Relaxed structures: MgLaCu2Si2

One point defect at a time was put into MgLaCu2Si2: Mg vacancy; Mg-on-Si antisite; La vacancy. The perfect cell has 24 atoms. Its lattice was held, and the atoms relaxed.

MgLaCu2Si2 (C2/m), relaxed in r2SCAN:
{"group": "C2/m", "cell": {"a": 7.178, "b": 4.144, "c": 7.162, "beta": 90.0}, "sites": [["Cu", "4i", 0.1666, 0.5, 0.6714], ["La", "2a", 0, 0, 0], ["Mg", "2c", 0, 0, 0.5], ["Si", "4i", 0.1667, 0.5, 0.2838]]}

A neutral Mg vacancy in MgLaCu2Si2 (C2/m), 24-atom cell, relaxed in r2SCAN:
{"group": "C2/m", "cell": {"a": 14.325, "b": 8.289, "c": 10.14, "beta": 134.94}, "sites": [["Cu", "4i", 0.2349, 0, 0.3218], ["Cu", "4i", 0.2444, 0, 0.6668], ["Cu", "8j", 0.0054, 0.2423, 0.1618], ["La", "4h", 0, 0.2511, 0.5], ["La", "4i", 0.2494, 0.5, 0.9993], ["Mg", "2b", 0, 0.5, 0], ["Mg", "4f", 0.25, 0.25, 0.5], ["Si", "4i", 0.0599, 0, 0.3314], ["Si", "4i", 0.0628, 0.5, 0.3336], ["Si", "8j", 0.188, 0.2485, 0.1656]]}

A neutral Mg vacancy in MgLaCu2Si2 (C2/m), 24-atom cell, relaxed in PBEsol (doubtful: it relaxed to a cell whose proportions differ from the given one's by over 8%):
{"group": "C2/m", "cell": {"a": 14.093, "b": 8.249, "c": 10.034, "beta": 134.61}, "sites": [["Cu", "4i", 0.239, 0, 0.3238], ["Cu", "4i", 0.2424, 0, 0.6668], ["Cu", "8j", 0.0028, 0.2435, 0.1626], ["La", "4h", 0, 0.251, 0.5], ["La", "4i", 0.249, 0.5, 0.9994], ["Mg", "2b", 0, 0.5, 0], ["Mg", "4f", 0.25, 0.25, 0.5], ["Si", "4i", 0.059, 0, 0.3302], ["Si", "4i", 0.0615, 0.5, 0.3337], ["Si", "8j", 0.188, 0.2476, 0.165]]}

A neutral Mg-on-Si antisite in MgLaCu2Si2 (C2/m), 24-atom cell, relaxed in r2SCAN:
24
Lattice="-4.1444 0 -7.1623 4.1444 0 -7.1623 4.1444 -7.1783 0" pbc="T T T"
Mg 1.95 -3.544 -10.749
Mg 0 -0.116 -10.745
Cu 1.958 -6.05 -9.577
Mg 4.144 -4.784 -9.345
Cu 0 -2.392 -9.348
Si 0 -4.775 -9.109
Si -2.056 -1.202 -9.128
Si 2.056 -1.202 -9.128
La -2.024 -3.557 -7.106
La 2.024 -3.557 -7.106
La 0 -0.07 -7.078
Si 4.144 -2.392 -5.188
Si 2.049 -5.967 -5.053
Si 6.24 -5.967 -5.053
Cu 4.144 -4.789 -4.976
Si 0 -2.417 -5.034
Cu 0 -4.792 -4.9
Cu -2.072 -1.193 -4.848
Cu 2.072 -1.193 -4.848
Mg 4.144 -7.151 -3.644
Mg 2.194 -3.544 -3.586
Cu 2.186 -6.05 -2.414
Cu 0 -2.248 -2.438
La 0 -0.006 -0.007

A neutral Mg-on-Si antisite in MgLaCu2Si2 (C2/m), 24-atom cell, relaxed in PBEsol (doubtful: it relaxed to a cell whose proportions differ from the given one's by over 8%):
24
Lattice="-4.1244 0 -7.0467 4.1244 0 -7.0467 4.1244 -7.1437 0" pbc="T T T"
Mg 1.956 -3.545 -10.577
Mg 0 -0.088 -10.573
Cu 1.953 -6.018 -9.396
Cu 0 -2.38 -9.212
Mg 4.124 -4.758 -9.127
Si -2.045 -1.197 -8.984
Si 2.045 -1.197 -8.984
Si 0 -4.75 -8.949
La -2.006 -3.534 -6.991
La 2.006 -3.534 -6.991
La 0 -0.078 -6.965
La 4.124 -0.008 -7.049
Si 4.124 -2.381 -5.108
Si 2.043 -5.942 -5.006
Si 6.206 -5.942 -5.006
Si 0 -2.402 -4.963
Cu 4.124 -4.765 -4.923
Cu 0 -4.77 -4.843
Cu -2.064 -1.189 -4.772
Cu 2.064 -1.189 -4.772
Mg 4.124 -7.11 -3.582
Mg 2.168 -3.545 -3.53
Cu 0 -2.24 -2.377
Cu 2.172 -6.018 -2.349

A neutral La vacancy in MgLaCu2Si2 (C2/m), 24-atom cell, relaxed in r2SCAN:
{"group": "C2/m", "cell": {"a": 14.325, "b": 8.289, "c": 10.14, "beta": 134.94}, "sites": [["Cu", "4i", 0.0012, 0.5, 0.6681], ["Cu", "4i", 0.0077, 0, 0.3327], ["Cu", "8j", 0.2488, 0.2515, 0.1667], ["La", "2b", 0, 0.5, 0], ["La", "4f", 0.25, 0.25, 0.5], ["Mg", "4h", 0, 0.2421, 0.5], ["Mg", "4i", 0.2434, 0, 0.9952], ["Si", "4i", 0.1833, 0.5, 0.6674], ["Si", "4i", 0.196, 0, 0.6665], ["Si", "8j", 0.0599, 0.2483, 0.835]]}

A neutral La vacancy in MgLaCu2Si2 (C2/m), 24-atom cell, relaxed in PBEsol (doubtful: it relaxed to a cell whose proportions differ from the given one's by over 8%):
{"group": "C2/m", "cell": {"a": 14.093, "b": 8.249, "c": 10.034, "beta": 134.61}, "sites": [["Cu", "4i", 0.0009, 0.5, 0.3316], ["Cu", "4i", 0.0082, 0, 0.3327], ["Cu", "8j", 0.2461, 0.2513, 0.1666], ["La", "2b", 0, 0.5, 0], ["La", "4f", 0.25, 0.25, 0.5], ["Mg", "4h", 0, 0.2434, 0.5], ["Mg", "4i", 0.2446, 0, 0.9959], ["Si", "4i", 0.1852, 0.5, 0.6676], ["Si", "4i", 0.1965, 0, 0.6664], ["Si", "8j", 0.058, 0.2477, 0.8354]]}
